Relaxed structures: HfSnS2Se2

In HfSnS2Se2, one Sn atom in 4 was replaced by Fe, Ga or In. All runs used one cell of 24 atoms, in which the atoms and the lattice relaxed.

HfSnS2Se2 (P3m1), relaxed in rev-vdW-DF2 (VASP):
{"group": "P3m1", "cell": {"a": 3.733, "c": 12.14}, "sites": [["Hf", "1a", 0, 0, 0.8738], ["S", "1b", "1/3", "2/3", 0.9888], ["S", "1c", "2/3", "1/3", 0.7587], ["Se", "1a", 0, 0, 0.2413], ["Se", "1b", "1/3", "2/3", 0.5112], ["Sn", "1c", "2/3", "1/3", 0.3762]]}

Fe substituting for Sn in HfSnS2Se2 (P3m1), 1 in 4, spin-polarized, relaxed in rev-vdW-DF2 (VASP):
{"group": "P3m1", "cell": {"a": 7.387, "c": 12.025}, "sites": [["Fe", "1a", 0, 0, 0.6286], ["Hf", "1c", "2/3", "1/3", 0.1273], ["Hf", "3d", 0.1666, 0.3333, 0.1258], ["S", "1a", 0, 0, 0.243], ["S", "1b", "1/3", "2/3", 0.007], ["S", "3d", 0.0006, 0.5003, 0.2443], ["S", "3d", 0.3339, 0.167, 0.0088], ["Se", "1b", "1/3", "2/3", 0.4836], ["Se", "1c", "2/3", "1/3", 0.7629], ["Se", "3d", 0.1522, 0.3043, 0.7495], ["Se", "3d", 0.3001, 0.15, 0.4986], ["Sn", "3d", 0.5002, 0.0005, 0.6223]]}

Ga substituting for Sn in HfSnS2Se2 (P3m1), 1 in 4, spin-polarized, relaxed in rev-vdW-DF2 (VASP):
{"group": "P3m1", "cell": {"a": 7.372, "c": 12.237}, "sites": [["Ga", "1a", 0, 0, 0.6234], ["Hf", "1c", "2/3", "1/3", 0.1267], ["Hf", "3d", 0.1668, 0.3336, 0.1261], ["S", "1a", 0, 0, 0.242], ["S", "1b", "1/3", "2/3", 0.01], ["S", "3d", 0.0001, 0.5001, 0.2423], ["S", "3d", 0.3336, 0.1668, 0.0103], ["Se", "1b", "1/3", "2/3", 0.4868], ["Se", "1c", "2/3", "1/3", 0.761], ["Se", "3d", 0.1613, 0.3227, 0.7558], ["Se", "3d", 0.3231, 0.1615, 0.4917], ["Sn", "3d", 0.5, 0.0001, 0.6239]]}

In substituting for Sn in HfSnS2Se2 (P3m1), 1 in 4, spin-polarized, relaxed in rev-vdW-DF2 (VASP):
{"group": "P3m1", "cell": {"a": 7.426, "c": 12.261}, "sites": [["Hf", "1c", "2/3", "1/3", 0.1259], ["Hf", "3d", 0.1668, 0.3335, 0.1262], ["In", "1a", 0, 0, 0.624], ["S", "1a", 0, 0, 0.2411], ["S", "1b", "1/3", "2/3", 0.0119], ["S", "3d", 0.3331, 0.1665, 0.0112], ["S", "3d", 0.5001, 0.0003, 0.2407], ["Se", "1b", "1/3", "2/3", 0.4882], ["Se", "1c", "2/3", "1/3", 0.7595], ["Se", "3d", 0.1688, 0.3376, 0.7596], ["Se", "3d", 0.3375, 0.1687, 0.4882], ["Sn", "3d", 0.5, 0, 0.6239]]}
